Trigonal Ni3Fe4Pd2Co3 from first principles

This crystal was derived from MnFe2Co (P-6m2; itself made from MnFe3 by substitution) by replacing Mn by Ni, then replacing 33.3% of the Fe by Pd in an ordered pattern.

How was it computed?
VASP relaxed the cell in PBE, with PBE PAW potentials (Fe, Co, Ni, Pd), a 450 eV cutoff, Gaussian smearing of 0.1 eV. A copy was also relaxed with the machine-learned potential PET-OMat-S.

Computing times, on virtual CPUs of a shared server
Method | k-points | One run
PBE (VASP) | 8×8×4 | 2.3 min on 8 CPUs
PET-OMat-S | n/a | under 1 s on 1 CPU
One run is the wall time to compute the 12-atom cell from scratch, at fixed geometry with those k-points, plus any analysis of its bands, orbitals and charges, which differs between methods.

The density of states is a broadened average over interpolated bands, and can be 20% or more from the value at the Fermi level itself. The spins were started parallel, and another order may lie lower.

Where are the atoms?
The crystal is trigonal, P321 (No. 150), with a = 4.485 Å, c = 8.313 Å. Its sites are Ni 3e (0, 0.3263, 0); Pd 2d (2/3, 1/3, 0.249); Fe 2d (1/3, 2/3, 0.251), 2c (0, 0, 0.253); Co 3f (0, 0.3322, 1/2).

What does the calculation predict?
Property | PBE | PET-OMat-S
Formation energy (eV/atom) | 0.042 | 0.029
Spin moment per atom (μB) | 1.55 | n/a
Volume per atom (Å³) | 12.07 | 11.39
Bulk modulus (GPa) | n/a | 174
Density of states within 0.4 eV of E_F (states/eV per atom) | 1.02 | n/a

It has no band gap in PBE, and the states at the Fermi level are mainly Fe d, Ni d and Co d. Local-orbital PBE in the program CP2K has no result, as it didn't converge within the allowed steps.

What is known of its stability?
At 0 K, PET-OMat-S finds no imaginary vibration in a supercell of 48 atoms. In PBE it is unstable against its elements.